Computed properties of Hf2Fe4InAs (R-3m)

This crystal was derived from Ti2Fe4InAs (R-3m; itself made from TiFe2Sn by substitution) by replacing Ti by Hf.

Method
Structure relaxed by PBE in the program Quantum ESPRESSO. Relaxed separately: the machine-learned potential MACE-MPA-0 and SCAN (VASP).

Computing times, on virtual CPUs of a shared server
Method | k-points | One run
PBE (Quantum ESPRESSO) | 7×7×7 | 7.4 min on 8 CPUs
SCAN (VASP) | 7×7×7 | not given
MACE-MPA-0 | n/a | under 1 s on 1 CPU
One run is the wall time to compute the 8-atom cell from scratch, at fixed geometry with those k-points, plus any analysis of its bands, orbitals and charges, which differs between methods.

The properties listed below are for a state with no moment on Fe.

Structure
{"space_group": "R-3m (No. 166, hexagonal axes)", "abc_angstrom": [4.336, 4.336, 21.055], "angles": [90, 90, 120], "sites": [["Hf", "6c", 0, 0, 0.2504], ["Fe", "6c", 0, 0, 0.3716], ["Fe", "6c", 0, 0, 0.1194], ["As", "3a", 0, 0, 0], ["In", "3b", 0, 0, 0.5]]}

Stability
At 0 K, MACE-MPA-0 finds no imaginary vibration in a supercell of 32 atoms.

Properties
Band gap (eV): PBE gives 0.00, SCAN gives 0.49
Formation energy (eV/atom): PBE gives −0.136, MACE-MPA-0 gives −0.106
Volume per atom (Å³): PBE gives 14.28, MACE-MPA-0 gives 14.37, SCAN gives 13.61
Bulk modulus (GPa): MACE-MPA-0 gives 133

It has no band gap in PBE. In VASP, PBE gives a formation energy of −0.184 eV/atom.